Relaxed structures: NbWMo2

One point defect at a time was put into NbWMo2: Nb vacancy; Mo-on-W antisite. The perfect cell has 32 atoms. Its lattice was held, and the atoms relaxed.

NbWMo2 (Fm-3m), relaxed in r2SCAN+SOC:
{"group": "Fm-3m", "cell": {"a": 6.373}, "sites": [["Mo", "8c", 0.25, 0.25, 0.25], ["Nb", "4a", 0, 0, 0], ["W", "4b", 0, 0, 0.5]]}

A neutral Nb vacancy in NbWMo2 (Fm-3m), 32-atom cell, relaxed in r2SCAN:
{"group": "Fm-3m", "cell": {"a": 12.744}, "sites": [["Mo", "32f", 0.1229, 0.1229, 0.1229], ["Mo", "32f", 0.1255, 0.1255, 0.3745], ["Nb", "4b", 0, 0, 0.5], ["Nb", "24d", 0, 0.25, 0.25], ["W", "8c", 0.25, 0.25, 0.25], ["W", "24e", 0, 0, 0.2485]]}

A neutral Nb vacancy in NbWMo2 (Fm-3m), 32-atom cell, relaxed in PBEsol:
{"group": "Fm-3m", "cell": {"a": 12.664}, "sites": [["Mo", "32f", 0.123, 0.123, 0.123], ["Mo", "32f", 0.1253, 0.1253, 0.3747], ["Nb", "4b", 0, 0, 0.5], ["Nb", "24d", 0, 0.25, 0.25], ["W", "8c", 0.25, 0.25, 0.25], ["W", "24e", 0, 0, 0.2485]]}

A neutral Nb vacancy in NbWMo2 (Fm-3m), 32-atom cell, relaxed in r2SCAN+SOC:
{"group": "Fm-3m", "cell": {"a": 12.745}, "sites": [["Mo", "32f", 0.1229, 0.1229, 0.1229], ["Mo", "32f", 0.1255, 0.1255, 0.3745], ["Nb", "4b", 0, 0, 0.5], ["Nb", "24d", 0, 0.25, 0.25], ["W", "8c", 0.25, 0.25, 0.25], ["W", "24e", 0, 0, 0.2486]]}

A neutral Mo-on-W antisite in NbWMo2 (Fm-3m), 32-atom cell, relaxed in r2SCAN:
{"group": "Fm-3m", "cell": {"a": 12.744}, "sites": [["Mo", "4b", 0, 0, 0.5], ["Mo", "32f", 0.1249, 0.1249, 0.3751], ["Mo", "32f", 0.125, 0.125, 0.125], ["Nb", "8c", 0.25, 0.25, 0.25], ["Nb", "24e", 0, 0, 0.2498], ["W", "4a", 0, 0, 0], ["W", "24d", 0, 0.25, 0.25]]}

A neutral Mo-on-W antisite in NbWMo2 (Fm-3m), 32-atom cell, relaxed in PBEsol:
{"group": "Fm-3m", "cell": {"a": 12.664}, "sites": [["Mo", "4b", 0, 0, 0.5], ["Mo", "32f", 0.1249, 0.1249, 0.3751], ["Mo", "32f", 0.125, 0.125, 0.125], ["Nb", "8c", 0.25, 0.25, 0.25], ["Nb", "24e", 0, 0, 0.2499], ["W", "4a", 0, 0, 0], ["W", "24d", 0, 0.25, 0.25]]}

A neutral Mo-on-W antisite in NbWMo2 (Fm-3m), 32-atom cell, relaxed in r2SCAN+SOC:
{"group": "Fm-3m", "cell": {"a": 12.745}, "sites": [["Mo", "4b", 0, 0, 0.5], ["Mo", "32f", 0.1249, 0.1249, 0.3751], ["Mo", "32f", 0.125, 0.125, 0.125], ["Nb", "8c", 0.25, 0.25, 0.25], ["Nb", "24e", 0, 0, 0.2498], ["W", "4a", 0, 0, 0], ["W", "24d", 0, 0.25, 0.25]]}
